Relaxed structures: SnGeSi

In SnGeSi, one Si atom in 8 was replaced by B, P or Ga. All runs used one cell of 24 atoms, in which the atoms and the lattice relaxed.

SnGeSi (P-3m1), relaxed in PBEsol (VASP):
{"group": "P-3m1", "cell": {"a": 4.151, "c": 10.223}, "sites": [["Ge", "2d", "1/3", "2/3", 0.7672], ["Si", "2d", "1/3", "2/3", 0.5327], ["Sn", "2c", 0, 0, 0.1374]]}

B substituting for Si in SnGeSi (P-3m1), 1 in 8, relaxed in PBEsol (VASP):
{"group": "P3m1", "cell": {"a": 8.148, "c": 10.223}, "sites": [["B", "1a", 0, 0, 0.5316], ["Ge", "1a", 0, 0, 0.7371], ["Ge", "1b", "1/3", "2/3", 0.2326], ["Ge", "3d", 0.0009, 0.5004, 0.7647], ["Ge", "3d", 0.3287, 0.1644, 0.2417], ["Si", "1b", "1/3", "2/3", 0.4686], ["Si", "3d", 0.3016, 0.1508, 0.475], ["Si", "3d", 0.5012, 0.0025, 0.5309], ["Sn", "1c", "2/3", "1/3", 0.1455], ["Sn", "1c", "2/3", "1/3", 0.8691], ["Sn", "3d", 0.1615, 0.323, 0.8598], ["Sn", "3d", 0.1649, 0.3298, 0.1331]]}

P substituting for Si in SnGeSi (P-3m1), 1 in 8, relaxed in PBEsol (VASP):
{"group": "P3m1", "cell": {"a": 8.337, "c": 10.123}, "sites": [["Ge", "1a", 0, 0, 0.7619], ["Ge", "1b", "1/3", "2/3", 0.2299], ["Ge", "3d", 0.3306, 0.1653, 0.2347], ["Ge", "3d", 0.5011, 0.0021, 0.7679], ["P", "1a", 0, 0, 0.5275], ["Si", "1b", "1/3", "2/3", 0.4675], ["Si", "3d", 0.3364, 0.1682, 0.4705], ["Si", "3d", 0.5005, 0.001, 0.532], ["Sn", "1c", "2/3", "1/3", 0.1451], ["Sn", "1c", "2/3", "1/3", 0.8662], ["Sn", "3d", 0.166, 0.332, 0.1368], ["Sn", "3d", 0.1667, 0.3334, 0.8587]]}

Ga substituting for Si in SnGeSi (P-3m1), 1 in 8, relaxed in PBEsol (VASP):
{"group": "P3m1", "cell": {"a": 8.291, "c": 10.281}, "sites": [["Ga", "1a", 0, 0, 0.527], ["Ge", "1a", 0, 0, 0.7651], ["Ge", "1b", "1/3", "2/3", 0.2359], ["Ge", "3d", 0.003, 0.5015, 0.7654], ["Ge", "3d", 0.338, 0.169, 0.235], ["Si", "1b", "1/3", "2/3", 0.4688], ["Si", "3d", 0.3359, 0.1679, 0.4686], ["Si", "3d", 0.5015, 0.003, 0.5311], ["Sn", "1c", "2/3", "1/3", 0.1298], ["Sn", "1c", "2/3", "1/3", 0.8575], ["Sn", "3d", 0.1654, 0.3308, 0.8656], ["Sn", "3d", 0.1665, 0.333, 0.1395]]}
